Trigonal ScTi2NiO6 from first principles

ScTi2NiO6 was derived from ScTi2VO6 (R3) by replacing V by Fe, then replacing Fe by Ni.

Structure relaxed by r2SCAN in the program VASP. Also run on that structure: PBEsol+SOC (VASP). Relaxed separately: PBEsol (VASP) and the machine-learned potential SevenNet-0.

Computing times, on virtual CPUs of a shared Intel Xeon server
Method | k-points | One run
r2SCAN (VASP) | 7×7×7 | not given
r2SCAN (GPAW) | 7×7×7 | 11 min on 8 CPUs
PBEsol (VASP) | 7×7×7 | not given
PBEsol+SOC (VASP) | 7×7×7 | not given
MS0 (VASP) | 7×7×7 | not given
revTPSS (VASP) | 7×7×7 | not given
HSE06 (VASP) | 6×6×6 | not given
SevenNet-0 | n/a | under 1 s on 1 CPU
One run is the wall time to compute the 10-atom cell from scratch, at fixed geometry with those k-points, plus any analysis of its bands, orbitals and charges, which differs between methods. HSE06 (VASP) takes its exact exchange from every second k-point along each axis.

r2SCAN tends to overstate a metal's moments. r2SCAN often misses the gap of magnetic compounds like this one. The density of states is a broadened average over interpolated bands, and can be 20% or more from the value at the Fermi level itself. The spins were started parallel, and another order may lie lower.

{"space_group": "R3 (No. 146, hexagonal axes)", "abc_angstrom": [5.148, 5.148, 13.835], "angles": [90, 90, 120], "sites": [["O", "9b", 0.0174, 0.3779, 0.0583], ["O", "9b", 0.3467, 0.3056, 0.2247], ["Sc", "3a", 0, 0, 0.0005], ["Ti", "3a", 0, 0, 0.7928], ["Ti", "3a", 0, 0, 0.2884], ["Ni", "3a", 0, 0, 0.4934]]}

Property | r2SCAN | PBEsol | PBEsol+SOC | SevenNet-0
Formation energy (eV/atom) | −3.000 | −2.749 | n/a | n/a
Spin moment per atom (μB) | 0.10 | 0.10 | 0.10 | n/a
Volume per atom (Å³) | 10.58 | 10.41 | n/a | 10.80
Bulk modulus (GPa) | n/a | n/a | n/a | 162
Density of states at E_F (states/eV per atom) | 0.37 | 0.50 | 0.51 | n/a

It has no band gap in r2SCAN, and the states at the Fermi level are mainly Ti d and Ni d. MS0 in the program VASP disagrees on the spin moment per atom, giving 0.30 μB. PBEsol+DMFT in the program w2dynamics has no result, as it moved more charge than its fixed density allows.

At 0 K, SevenNet-0 finds no imaginary vibration in a supercell of 80 atoms.